Relaxed structures: TaN

In TaN, one N atom in 18 was replaced by C or O. All runs used one cell of 36 atoms, in which the atoms and the lattice relaxed.

C substituting for N in TaN (P-6m2), 1 in 18, relaxed in PBEsol (Quantum ESPRESSO):
{"group": "R3m", "cell": {"a": 8.788, "c": 17.21}, "sites": [["C", "3a", 0, 0, 0.8889], ["N", "3a", 0, 0, 0.056], ["N", "3a", 0, 0, 0.2222], ["N", "3a", 0, 0, 0.3889], ["N", "3a", 0, 0, 0.5556], ["N", "3a", 0, 0, 0.7218], ["N", "18c", 0, 0.3344, 0.8889], ["N", "18c", 0.0001, 0.334, 0.0556], ["Ta", "9b", 0.111, 0.222, 0.8058], ["Ta", "9b", 0.111, 0.5555, 0.8055], ["Ta", "9b", 0.1111, 0.2221, 0.6389], ["Ta", "9b", 0.1111, 0.5555, 0.1389], ["Ta", "9b", 0.1111, 0.5555, 0.9722], ["Ta", "9b", 0.1111, 0.2222, 0.972]]}

O substituting for N in TaN (P-6m2), 1 in 18, relaxed in PBEsol (Quantum ESPRESSO):
{"group": "R3m", "cell": {"a": 8.769, "c": 17.246}, "sites": [["N", "3a", 0, 0, 0.0554], ["N", "3a", 0, 0, 0.2223], ["N", "3a", 0, 0, 0.3891], ["N", "3a", 0, 0, 0.5555], ["N", "3a", 0, 0, 0.7222], ["N", "18c", 0.0002, 0.3338, 0.7222], ["N", "18c", 0.0005, 0.3325, 0.8889], ["O", "3a", 0, 0, 0.8889], ["Ta", "9b", 0.1089, 0.5545, 0.4712], ["Ta", "9b", 0.109, 0.5545, 0.6398], ["Ta", "9b", 0.1109, 0.5555, 0.3054], ["Ta", "9b", 0.111, 0.5555, 0.1389], ["Ta", "9b", 0.111, 0.222, 0.139], ["Ta", "9b", 0.111, 0.2221, 0.3056]]}
